Relaxed structures: Cr3Ge

In Cr3Ge, one Cr atom in 24 was replaced by Ni or W. All runs used one cell of 32 atoms, in which the atoms and the lattice relaxed.

Ni substituting for Cr in Cr3Ge (Pm-3n), 1 in 24, relaxed in r2SCAN:
{"group": "I-4m2", "cell": {"a": 9.079, "c": 9.125}, "sites": [["Cr", "2b", 0, 0, 0.5], ["Cr", "2c", 0, 0.5, 0.25], ["Cr", "2d", 0, 0.5, 0.75], ["Cr", "4e", 0, 0, 0.2583], ["Cr", "4f", 0, 0.5, 0.5009], ["Cr", "16j", 0.1248, 0.2507, 0.6263], ["Cr", "16j", 0.1253, 0.2514, 0.1273], ["Ge", "8i", 0, 0.2462, 0.8775], ["Ge", "8i", 0, 0.2506, 0.377], ["Ni", "2a", 0, 0, 0]]}

Ni substituting for Cr in Cr3Ge (Pm-3n), 1 in 24, relaxed in PBEsol:
{"group": "I-4m2", "cell": {"a": 9.041, "c": 9.094}, "sites": [["Cr", "2b", 0, 0, 0.5], ["Cr", "2c", 0, 0.5, 0.25], ["Cr", "2d", 0, 0.5, 0.75], ["Cr", "4e", 0, 0, 0.2585], ["Cr", "4f", 0, 0.5, 0.501], ["Cr", "16j", 0.1249, 0.2508, 0.6262], ["Cr", "16j", 0.125, 0.2514, 0.1274], ["Ge", "8i", 0, 0.246, 0.8772], ["Ge", "8i", 0, 0.2507, 0.3771], ["Ni", "2a", 0, 0, 0]]}

Ni substituting for Cr in Cr3Ge (Pm-3n), 1 in 24, relaxed in r2SCAN+rVV10:
{"group": "I-4m2", "cell": {"a": 9.057, "c": 9.103}, "sites": [["Cr", "2b", 0, 0, 0.5], ["Cr", "2c", 0, 0.5, 0.25], ["Cr", "2d", 0, 0.5, 0.75], ["Cr", "4e", 0, 0, 0.2581], ["Cr", "4f", 0, 0.5, 0.5009], ["Cr", "16j", 0.1248, 0.2507, 0.6263], ["Cr", "16j", 0.1253, 0.2513, 0.1272], ["Ge", "8i", 0, 0.2462, 0.8775], ["Ge", "8i", 0, 0.2506, 0.377], ["Ni", "2a", 0, 0, 0]]}

Ni substituting for Cr in Cr3Ge (Pm-3n), 1 in 24, relaxed in HSE06:
{"group": "I-4m2", "cell": {"a": 9.017, "c": 9.075}, "sites": [["Cr", "2b", 0, 0, 0.5], ["Cr", "2c", 0, 0.5, 0.25], ["Cr", "2d", 0, 0.5, 0.75], ["Cr", "4e", 0, 0, 0.2592], ["Cr", "4f", 0, 0.5, 0.5007], ["Cr", "16j", 0.1239, 0.2506, 0.6266], ["Cr", "16j", 0.1257, 0.2514, 0.1276], ["Ge", "8i", 0, 0.2468, 0.8788], ["Ge", "8i", 0, 0.2505, 0.3767], ["Ni", "2a", 0, 0, 0]]}

W substituting for Cr in Cr3Ge (Pm-3n), 1 in 24, relaxed in r2SCAN:
{"group": "I-4m2", "cell": {"a": 9.124, "c": 9.16}, "sites": [["Cr", "2b", 0, 0, 0.5], ["Cr", "2c", 0, 0.5, 0.25], ["Cr", "2d", 0, 0.5, 0.75], ["Cr", "4e", 0, 0, 0.2574], ["Cr", "4f", 0, 0.5, 0.0012], ["Cr", "16j", 0.1254, 0.2489, 0.6235], ["Cr", "16j", 0.1254, 0.2503, 0.1248], ["Ge", "8i", 0, 0.2514, 0.3745], ["Ge", "8i", 0, 0.2551, 0.8715], ["W", "2a", 0, 0, 0]]}

W substituting for Cr in Cr3Ge (Pm-3n), 1 in 24, relaxed in PBEsol:
{"group": "I-4m2", "cell": {"a": 9.088, "c": 9.125}, "sites": [["Cr", "2b", 0, 0, 0.5], ["Cr", "2c", 0, 0.5, 0.25], ["Cr", "2d", 0, 0.5, 0.75], ["Cr", "4e", 0, 0, 0.2574], ["Cr", "4f", 0, 0.5, 0.0013], ["Cr", "16j", 0.1254, 0.2491, 0.6236], ["Cr", "16j", 0.1255, 0.2504, 0.1249], ["Ge", "8i", 0, 0.2513, 0.3745], ["Ge", "8i", 0, 0.2551, 0.8715], ["W", "2a", 0, 0, 0]]}

W substituting for Cr in Cr3Ge (Pm-3n), 1 in 24, relaxed in r2SCAN+rVV10:
{"group": "I-4m2", "cell": {"a": 9.103, "c": 9.138}, "sites": [["Cr", "2b", 0, 0, 0.5], ["Cr", "2c", 0, 0.5, 0.25], ["Cr", "2d", 0, 0.5, 0.75], ["Cr", "4e", 0, 0, 0.2574], ["Cr", "4f", 0, 0.5, 0.0012], ["Cr", "16j", 0.1254, 0.249, 0.6236], ["Cr", "16j", 0.1254, 0.2503, 0.1248], ["Ge", "8i", 0, 0.2514, 0.3745], ["Ge", "8i", 0, 0.2551, 0.8715], ["W", "2a", 0, 0, 0]]}

W substituting for Cr in Cr3Ge (Pm-3n), 1 in 24, relaxed in HSE06:
{"group": "I-4m2", "cell": {"a": 9.065, "c": 9.096}, "sites": [["Cr", "2b", 0, 0, 0.5], ["Cr", "2c", 0, 0.5, 0.25], ["Cr", "2d", 0, 0.5, 0.75], ["Cr", "4e", 0, 0, 0.2586], ["Cr", "4f", 0, 0.5, 0.0014], ["Cr", "16j", 0.1255, 0.2479, 0.6233], ["Cr", "16j", 0.1255, 0.2496, 0.1246], ["Ge", "8i", 0, 0.2528, 0.3742], ["Ge", "8i", 0, 0.2562, 0.8711], ["W", "2a", 0, 0, 0]]}
